Computed properties of Hf2Ti6C5 (R-3m)

This crystal was built from Hf8C5 (R-3m; itself made from Ti8C5 by substitution) by replacing 75% of the Hf by Ti in an ordered pattern.

How was it computed?
We optimised the atoms and lattice with plane-wave r2SCAN in VASP, keeping the symmetry. For comparison we relaxed it with PBEsol (Quantum ESPRESSO) and the machine-learned potential SevenNet-l3i5.

Computing times, on virtual CPUs of a shared Intel Xeon server
Method | k-points | One run
r2SCAN (VASP) | 6×6×6 | not given
r2SCAN (GPAW) | 6×6×6 | 5.9 min on 8 CPUs
PBEsol (Quantum ESPRESSO) | 6×6×6 | not given
revTPSS (VASP) | 6×6×6 | not given
SevenNet-l3i5 | n/a | under 1 s on 1 CPU
One run is the wall time to compute the 13-atom cell from scratch, at fixed geometry with those k-points, plus any analysis of its bands, orbitals and charges, which differs between methods.

The formation energy's elemental references include diamond-cubic C. The density of states is a broadened average over interpolated bands, and can be 20% or more from the value at the Fermi level itself.

Where are the atoms?
The crystal is trigonal (R-3m). Its primitive cell in extended XYZ format, in Å:
13
Lattice="3.1149 -1.7984 5.0181 0 3.5968 5.0181 -3.1149 -1.7984 5.0181" pbc="T T T"
C -1.557 -0.899 2.509
C 1.557 -0.899 2.509
C 0 1.798 2.509
C 0 0 7.527
C 0 0 0
Ti 0 1.875 6.37
Ti -1.624 -0.938 6.37
Ti 1.624 -0.938 6.37
Ti -1.624 0.938 8.684
Ti 0 -1.875 8.684
Ti 1.624 0.938 8.684
Hf 0 0 3.816
Hf 0 0 11.238

What is known of its stability?
At 0 K, SevenNet-l3i5 finds no imaginary vibration at the zone centre. Its r2SCAN energy of mixing from Hf8C5 and Ti8C5 in the R-3m structure is +20 meV/atom.

What does the calculation predict?
Property | r2SCAN | PBEsol | SevenNet-l3i5
Formation energy (eV/atom) | −0.887 | −0.813 | −0.784
Volume per atom (Å³) | 12.97 | 12.67 | 13.14
Bulk modulus (GPa) | n/a | n/a | 163
Density of states within 0.4 eV of E_F (states/eV per atom) | 0.46 | 0.48 | n/a

It has no band gap in r2SCAN, and the states at the Fermi level are mainly Ti d and Hf d.